Relaxed structures: InGaTe2

The amount of Au in InGaTe2 was varied, by putting it in place of one In atom in cells of 32 and 16 atoms. In each cell the atoms and the lattice relaxed.

InGaTe2 (I4/mcm), relaxed in AM05 (VASP):
{"group": "I4/mcm", "cell": {"a": 8.329, "c": 6.694}, "sites": [["Ga", "4b", 0, 0.5, 0.25], ["In", "4a", 0, 0, 0.25], ["Te", "8h", 0.175, 0.325, 0.5]]}

InGaTe2 (I4/mcm), relaxed in mBEEF (VASP):
{"group": "I4/mcm", "cell": {"a": 8.597, "c": 6.893}, "sites": [["Ga", "4b", 0, 0.5, 0.25], ["In", "4a", 0, 0, 0.25], ["Te", "8h", 0.1653, 0.3347, 0.5]]}

InGaTe2 (I4/mcm), relaxed in WC (SIESTA):
{"group": "I4/mcm", "cell": {"a": 8.279, "c": 6.722}, "sites": [["Ga", "4b", 0, 0.5, 0.25], ["In", "4a", 0, 0, 0.25], ["Te", "8h", 0.178, 0.322, 0.5]]}

Au substituting for In in InGaTe2 (I4/mcm), 12.5% Au, relaxed in r2SCAN (VASP):
{"group": "I422", "cell": {"a": 11.882, "c": 13.616}, "sites": [["Au", "2a", 0, 0, 0], ["Ga", "8g", 0.2482, 0.2482, 0], ["Ga", "8j", 0.249, 0.251, 0.75], ["In", "2b", 0, 0, 0.5], ["In", "4c", 0, 0.5, 0], ["In", "4d", 0, 0.5, 0.25], ["In", "4e", 0, 0, 0.2224], ["Te", "16k", 0.0766, 0.2455, 0.8757], ["Te", "16k", 0.0809, 0.2503, 0.3759]]}

Au substituting for In in InGaTe2 (I4/mcm), 12.5% Au, relaxed in PBEsol (GPAW):
{"group": "I422", "cell": {"a": 11.481, "c": 13.398}, "sites": [["Au", "2a", 0, 0, 0], ["Ga", "8g", 0.2491, 0.2491, 0], ["Ga", "8j", 0.247, 0.253, 0.75], ["In", "2b", 0, 0, 0.5], ["In", "4c", 0, 0.5, 0], ["In", "4d", 0, 0.5, 0.25], ["In", "4e", 0, 0, 0.2319], ["Te", "16k", 0.0678, 0.2445, 0.8773], ["Te", "16k", 0.0726, 0.2488, 0.3747]]}

Au substituting for In in InGaTe2 (I4/mcm), 12.5% Au, relaxed in WC (SIESTA):
{"group": "I422", "cell": {"a": 11.525, "c": 13.494}, "sites": [["Au", "2a", 0, 0, 0], ["Ga", "8g", 0.2495, 0.2495, 0], ["Ga", "8j", 0.2468, 0.2532, 0.75], ["In", "2b", 0, 0, 0.5], ["In", "4c", 0, 0.5, 0], ["In", "4d", 0, 0.5, 0.25], ["In", "4e", 0, 0, 0.2331], ["Te", "16k", 0.0672, 0.2437, 0.8778], ["Te", "16k", 0.0719, 0.2486, 0.3744]]}

Au substituting for In in InGaTe2 (I4/mcm), 25% Au, relaxed in r2SCAN (VASP):
{"group": "P422", "cell": {"a": 8.264, "c": 6.82}, "sites": [["Au", "1a", 0, 0, 0], ["Ga", "2e", 0, 0.5, 0], ["Ga", "2f", 0, 0.5, 0.5], ["In", "1b", 0, 0, 0.5], ["In", "1c", 0.5, 0.5, 0], ["In", "1d", 0.5, 0.5, 0.5], ["Te", "8p", 0.1654, 0.3168, 0.2462]]}

Au substituting for In in InGaTe2 (I4/mcm), 25% Au, relaxed in PBEsol (GPAW):
{"group": "P422", "cell": {"a": 7.987, "c": 6.725}, "sites": [["Au", "1a", 0, 0, 0], ["Ga", "2e", 0, 0.5, 0], ["Ga", "2f", 0, 0.5, 0.5], ["In", "1b", 0, 0, 0.5], ["In", "1c", 0.5, 0.5, 0], ["In", "1d", 0.5, 0.5, 0.5], ["Te", "8p", 0.1728, 0.3067, 0.2457]]}

Au substituting for In in InGaTe2 (I4/mcm), 25% Au, relaxed in AM05 (VASP):
{"group": "P422", "cell": {"a": 8.043, "c": 6.736}, "sites": [["Au", "1a", 0, 0, 0], ["Ga", "2e", 0, 0.5, 0], ["Ga", "2f", 0, 0.5, 0.5], ["In", "1b", 0, 0, 0.5], ["In", "1c", 0.5, 0.5, 0], ["In", "1d", 0.5, 0.5, 0.5], ["Te", "8p", 0.1705, 0.3083, 0.2456]]}

Au substituting for In in InGaTe2 (I4/mcm), 25% Au, relaxed in mBEEF (VASP):
{"group": "P422", "cell": {"a": 8.366, "c": 6.834}, "sites": [["Au", "1a", 0, 0, 0], ["Ga", "2e", 0, 0.5, 0], ["Ga", "2f", 0, 0.5, 0.5], ["In", "1b", 0, 0, 0.5], ["In", "1c", 0.5, 0.5, 0], ["In", "1d", 0.5, 0.5, 0.5], ["Te", "8p", 0.1608, 0.3189, 0.2463]]}

Au substituting for In in InGaTe2 (I4/mcm), 25% Au, relaxed in WC (SIESTA):
{"group": "P422", "cell": {"a": 8.012, "c": 6.783}, "sites": [["Au", "1a", 0, 0, 0], ["Ga", "2e", 0, 0.5, 0], ["Ga", "2f", 0, 0.5, 0.5], ["In", "1b", 0, 0, 0.5], ["In", "1c", 0.5, 0.5, 0], ["In", "1d", 0.5, 0.5, 0.5], ["Te", "8p", 0.1735, 0.3057, 0.2448]]}
